Triclinic Cs8Mg4Sb3AsI4 from first principles

This crystal was derived from Cs2CoAsI (Ima2; itself made from Cs2MnSe2 by substitution) by replacing Co by Mg, then replacing 75% of the As by Sb in an ordered pattern.

We optimised the atoms and lattice with plane-wave LDA in VASP. For comparison we relaxed it with the machine-learned potential PET-OMAD-S.

Computing times, on virtual CPUs of a shared server
Method | k-points | One run
LDA (VASP) | 3×3×2 | 4.8 min on 4 CPUs
PET-OMAD-S | n/a | under 1 s on 1 CPU
One run is the wall time to compute the 20-atom cell from scratch, at fixed geometry with those k-points, plus any analysis of its bands, orbitals and charges, which differs between methods.

Spin-orbit coupling is left out of the properties listed below, though the crystal holds I. The formation energy's elemental references include the I2 molecule.

Triclinic, P1 (No. 1), with a = 9.188 Å, b = 9.339 Å, c = 10.610 Å, α = 93.7°, β = 92.6°, γ = 110.2°
Mg (0.397, 0.396, 0.6089), (0.896, 0.889, 0.0925), (0.655, 0.651, 0.8580), (0.149, 0.143, 0.3522)
Sb (0.475, 0.701, 0.6669), (0.978, 0.194, 0.1570), (0.457, 0.227, 0.4139)
As (0.942, 0.727, 0.9116)
I (0.043, 0.244, 0.6063), (0.543, 0.738, 0.1083), (0.489, 0.298, 0.8590), (0.999, 0.794, 0.3520)
Cs (0.759, 0.065, 0.8349), (0.266, 0.557, 0.3400), (0.220, 0.937, 0.6725), (0.734, 0.439, 0.1637), (0.821, 0.523, 0.5911), (0.312, 0.006, 0.0808), (0.177, 0.494, 0.9156), (0.688, 0.977, 0.4148)

Band gap (eV): LDA gives 1.04
Formation energy (eV/atom): LDA gives −0.931, PET-OMAD-S gives −0.854
Volume per atom (Å³): LDA gives 42.52, PET-OMAD-S gives 44.59
Bulk modulus (GPa): PET-OMAD-S gives 12

In LDA the gap is direct in this ordered cell.

At 0 K, PET-OMAD-S finds no imaginary vibration at the zone centre.